Relaxed structures: MnPdTe2

A uniaxial stress strained MnPdTe2 along [0001]. Positive strain is tensile. The atoms and the rest of the lattice relaxed, so that the only stress is the imposed one.

MnPdTe2 (P-3m1), -0.5% uniaxial strain along [0001], spin-polarized, relaxed in PBEsol (VASP):
{"group": "P-3m1", "cell": {"a": 4.136, "c": 5.664}, "sites": [["Mn", "1b", 0, 0, 0.5], ["Pd", "1a", 0, 0, 0], ["Te", "2d", "1/3", "2/3", 0.255]]}

MnPdTe2 (P-3m1), -1% uniaxial strain along [0001], spin-polarized, relaxed in PBEsol (VASP):
{"group": "P-3m1", "cell": {"a": 4.144, "c": 5.635}, "sites": [["Mn", "1b", 0, 0, 0.5], ["Pd", "1a", 0, 0, 0], ["Te", "2d", "1/3", "2/3", 0.2551]]}

MnPdTe2 (P-3m1), -1.5% uniaxial strain along [0001], spin-polarized, relaxed in PBEsol (VASP):
{"group": "P-3m1", "cell": {"a": 4.153, "c": 5.607}, "sites": [["Mn", "1b", 0, 0, 0.5], ["Pd", "1a", 0, 0, 0], ["Te", "2d", "1/3", "2/3", 0.2553]]}

MnPdTe2 (P-3m1), -1.5% uniaxial strain along [0001], other dimensions held, spin-polarized, relaxed in PBEsol (VASP):
{"group": "P-3m1", "cell": {"a": 4.127, "c": 5.607}, "sites": [["Mn", "1b", 0, 0, 0.5], ["Pd", "1a", 0, 0, 0], ["Te", "2d", "1/3", "2/3", 0.2558]]}
